Relaxed structures: Ag2CdSnSTe3

In Ag2CdSnSTe3, a fraction x of the Ag atoms was replaced by Cu. Every composition used one cell of 8 atoms with 2 of these sites, and the atoms and the lattice relaxed.

Ag2CdSnSTe3 (Cm), relaxed in N12 (VASP):
{"group": "Cm", "cell": {"a": 8.756, "b": 8.923, "c": 7.631, "beta": 124.34}, "sites": [["Ag", "4b", 0.0022, 0.2251, 0.0009], ["Cd", "2a", 0.0247, 0.5, 0.537], ["S", "2a", 0.3843, 0.5, 0.7602], ["Sn", "2a", 0.4974, 0.5, 0.5304], ["Te", "2a", 0.3826, 0, 0.7951], ["Te", "4b", 0.382, 0.2528, 0.2663]]}

Ag2CdSnSTe3 (Cm), relaxed in HSE12s (our DFT code):
{"group": "Cm", "cell": {"a": 8.77, "b": 8.976, "c": 7.721, "beta": 123.87}, "sites": [["Ag", "4b", 0.4999, 0.2751, 0.0004], ["Cd", "2a", 0.0272, 0.5, 0.5369], ["S", "2a", 0.3845, 0.5, 0.7544], ["Sn", "2a", 0.4994, 0.5, 0.5296], ["Te", "2a", 0.3796, 0, 0.7897], ["Te", "4b", 0.3835, 0.2545, 0.2727]]}

CuAgCdSnSTe3 (P1), relaxed in PBEsol (our DFT code):
8
Lattice="-4.3871 2.4813 -3.5718 4.3654 2.4344 -3.577 0.0399 -7.375 0.1051" pbc="T T T"
Te 2.19 -2.422 -4.501
Te -2.178 -2.518 -4.3
Te -0.129 1.582 -4.332
Cu -2.427 2.454 -3.567
Ag 2.435 -4.936 -3.445
Cd 0.025 -1.066 -3.324
S 0.136 -1.071 -0.756
Sn 0.027 -3.442 0.018

CuAgCdSnSTe3 (P1), relaxed in N12 (VASP):
8
Lattice="-4.4065 2.4851 -3.5845 4.3891 2.446 -3.5897 0.0333 -7.4133 0.0949" pbc="T T T"
Te 2.223 -2.411 -4.522
Te -0.127 1.578 -4.365
Te -2.204 -2.524 -4.312
Cu -2.447 2.454 -3.59
Ag 2.436 -4.94 -3.46
Cd 0.026 -1.085 -3.35
S 0.13 -1.124 -0.758
Sn 0.03 -3.463 0.024

CuAgCdSnSTe3 (P1), relaxed in HSE12s (our DFT code):
8
Lattice="-4.4462 2.4941 -3.5963 4.4233 2.4461 -3.6012 0.0407 -7.4909 0.0513" pbc="T T T"
Te 2.257 -2.424 -4.544
Te -2.246 -2.523 -4.354
Te -0.119 1.546 -4.412
Sn -4.417 -1.02 -3.578
Cu -2.463 2.47 -3.614
Ag 2.47 -5.016 -3.537
Cd 0.023 -1.128 -3.368
S 0.127 -1.192 -0.769

CuAgCdSnSTe3 (P1), relaxed in HSE06 (our DFT code):
8
Lattice="-4.4429 2.4979 -3.599 4.4197 2.4474 -3.6052 0.0429 -7.4772 0.0661" pbc="T T T"
Te 2.25 -2.421 -4.548
Te -2.238 -2.522 -4.351
Te -0.124 1.557 -4.405
Sn -4.413 -1.01 -3.575
Cu -2.459 2.474 -3.614
Ag 2.47 -5.001 -3.524
Cd 0.024 -1.117 -3.365
S 0.132 -1.172 -0.763

CuAgCdSnSTe3 (P1), relaxed in LDA (CP2K):
8
Lattice="-4.3557 2.4644 -3.5456 4.3338 2.414 -3.553 0.0427 -7.3416 0.0887" pbc="T T T"
Te 2.186 -2.416 -4.474
Te -2.178 -2.506 -4.281
Te -0.125 1.561 -4.312
Cu -2.408 2.438 -3.538
Ag 2.386 2.41 -3.532
Cd 0.022 -1.076 -3.314
S 0.137 -1.07 -0.747
Sn 0.026 -3.42 0.013
